Relaxed structures: WMoO6

Sheets with different numbers of (010) layers were taken from layered WMoO6, stacked as in the bulk. Indices refer to the conventional cell of the ordered crystal (Pmn21). Each sheet stands free in vacuum, and its atoms and in-plane lattice relaxed.

A sheet of WMoO6 (Pmn21), 1 layer, relaxed in rev-vdW-DF2 (VASP):
8
Lattice="3.724 0 0 0 3.8236 0 0 0 19.3216" pbc="T T F"
O 1.862 3.731 6.475
Mo 1.862 3.625 8.152
O 1.862 1.863 8.418
O 0 0.025 8.683
O 1.862 0.004 10.601
O 0 1.979 10.87
W 0 0.149 11.141
O 0 0.094 12.846

A sheet of WMoO6 (Pmn21), 2 layers, relaxed in rev-vdW-DF2 (VASP):
16
Lattice="3.7298 0 0 0 3.832 0 0 0 26.3783" pbc="T T F"
O 1.865 3.738 6.424
Mo 1.865 3.625 8.1
O 1.865 1.865 8.359
O 0 0.022 8.63
O 1.865 0.004 10.535
O 0 1.985 10.803
W 0 0.161 11.068
O 0 0.097 12.775
O 1.865 2.013 13.603
W 1.865 2.077 15.31
O 1.865 0.069 15.575
O 0 1.92 15.844
O 1.865 1.938 17.748
O 0 3.781 18.019
Mo 0 1.709 18.278
O 0 1.822 19.955
